Relaxed structures: Sb2SeTe2

Shear strain was applied to Sb2SeTe2 between [1-100] and [0001]. The strain is the decrease of the right angle between them, in hundredths of a radian. Only the atoms relaxed in the strained cells.

Sb2SeTe2 (R-3m), relaxed in HSE06+D3 (VASP):
{"group": "R-3m", "cell": {"a": 4.175, "c": 30.152}, "sites": [["Sb", "6c", 0, 0, 0.3922], ["Se", "3a", 0, 0, 0], ["Te", "6c", 0, 0, 0.2175]]}

Sb2SeTe2 (R-3m), relaxed in vdW-DF3-opt2 (Quantum ESPRESSO):
{"group": "R-3m", "cell": {"a": 4.231, "c": 29.718}, "sites": [["Sb", "6c", 0, 0, 0.3935], ["Se", "3a", 0, 0, 0], ["Te", "6c", 0, 0, 0.2142]]}

Sb2SeTe2 (R-3m), +1.8% shear strain between [1-100] and [0001], relaxed in HSE06+D3 (VASP):
{"group": "C2/m", "cell": {"a": 7.232, "b": 4.175, "c": 10.294, "beta": 102.51}, "sites": [["Sb", "4i", 0.1116, 0.5, 0.8236], ["Se", "2a", 0, 0, 0], ["Te", "4i", 0.225, 0, 0.6526]]}

Sb2SeTe2 (R-3m), +1.8% shear strain between [1-100] and [0001], relaxed in rev-vdW-DF2 (VASP):
{"group": "C2/m", "cell": {"a": 7.326, "b": 4.23, "c": 10.19, "beta": 102.83}, "sites": [["Sb", "4i", 0.1099, 0.5, 0.8204], ["Se", "2a", 0, 0, 0], ["Te", "4i", 0.2212, 0, 0.6439]]}

Sb2SeTe2 (R-3m), +1.8% shear strain between [1-100] and [0001], relaxed in r2SCAN+D3(BJ) (VASP):
{"group": "C2/m", "cell": {"a": 7.268, "b": 4.196, "c": 10.347, "beta": 102.51}, "sites": [["Sb", "4i", 0.1117, 0.5, 0.8241], ["Se", "2a", 0, 0, 0], ["Te", "4i", 0.2249, 0, 0.6526]]}

Sb2SeTe2 (R-3m), +1.8% shear strain between [1-100] and [0001], relaxed in vdW-DF3-opt2 (Quantum ESPRESSO):
{"group": "C2/m", "cell": {"a": 7.328, "b": 4.231, "c": 10.161, "beta": 102.88}, "sites": [["Sb", "4i", 0.1094, 0.5, 0.8195], ["Se", "2a", 0, 0, 0], ["Te", "4i", 0.2206, 0, 0.6429]]}

Sb2SeTe2 (R-3m), +3.6% shear strain between [1-100] and [0001], relaxed in HSE06+D3 (VASP):
{"group": "C2/m", "cell": {"a": 7.233, "b": 4.175, "c": 10.253, "beta": 101.53}, "sites": [["Sb", "4i", 0.1159, 0.5, 0.8238], ["Se", "2a", 0, 0, 0], ["Te", "4i", 0.2332, 0, 0.6529]]}

Sb2SeTe2 (R-3m), +3.6% shear strain between [1-100] and [0001], relaxed in rev-vdW-DF2 (VASP):
{"group": "C2/m", "cell": {"a": 7.327, "b": 4.23, "c": 10.149, "beta": 101.85}, "sites": [["Sb", "4i", 0.1138, 0.5, 0.8208], ["Se", "2a", 0, 0, 0], ["Te", "4i", 0.2287, 0, 0.6444]]}

Sb2SeTe2 (R-3m), +3.6% shear strain between [1-100] and [0001], relaxed in r2SCAN+D3(BJ) (VASP):
{"group": "C2/m", "cell": {"a": 7.269, "b": 4.196, "c": 10.305, "beta": 101.53}, "sites": [["Sb", "4i", 0.1159, 0.5, 0.8244], ["Se", "2a", 0, 0, 0], ["Te", "4i", 0.2329, 0, 0.6529]]}

Sb2SeTe2 (R-3m), +3.6% shear strain between [1-100] and [0001], relaxed in vdW-DF3-opt2 (Quantum ESPRESSO):
{"group": "C2/m", "cell": {"a": 7.329, "b": 4.231, "c": 10.119, "beta": 101.9}, "sites": [["Sb", "4i", 0.1132, 0.5, 0.8199], ["Se", "2a", 0, 0, 0], ["Te", "4i", 0.2279, 0, 0.6434]]}

Sb2SeTe2 (R-3m), +5.4% shear strain between [1-100] and [0001], relaxed in HSE06+D3 (VASP):
{"group": "C2/m", "cell": {"a": 7.235, "b": 4.175, "c": 10.212, "beta": 100.54}, "sites": [["Sb", "4i", 0.1208, 0.5, 0.8243], ["Se", "2a", 0, 0, 0], ["Te", "4i", 0.242, 0, 0.6535]]}

Sb2SeTe2 (R-3m), +5.4% shear strain between [1-100] and [0001], relaxed in rev-vdW-DF2 (VASP):
{"group": "C2/m", "cell": {"a": 7.328, "b": 4.23, "c": 10.108, "beta": 100.87}, "sites": [["Sb", "4i", 0.1184, 0.5, 0.8214], ["Se", "2a", 0, 0, 0], ["Te", "4i", 0.2371, 0, 0.6451]]}

Sb2SeTe2 (R-3m), +5.4% shear strain between [1-100] and [0001], relaxed in r2SCAN+D3(BJ) (VASP):
{"group": "C2/m", "cell": {"a": 7.271, "b": 4.196, "c": 10.264, "beta": 100.54}, "sites": [["Sb", "4i", 0.1206, 0.5, 0.8247], ["Se", "2a", 0, 0, 0], ["Te", "4i", 0.2416, 0, 0.6534]]}

Sb2SeTe2 (R-3m), +5.4% shear strain between [1-100] and [0001], relaxed in vdW-DF3-opt2 (Quantum ESPRESSO):
{"group": "C2/m", "cell": {"a": 7.33, "b": 4.231, "c": 10.078, "beta": 100.92}, "sites": [["Sb", "4i", 0.1178, 0.5, 0.8205], ["Se", "2a", 0, 0, 0], ["Te", "4i", 0.2363, 0, 0.6442]]}
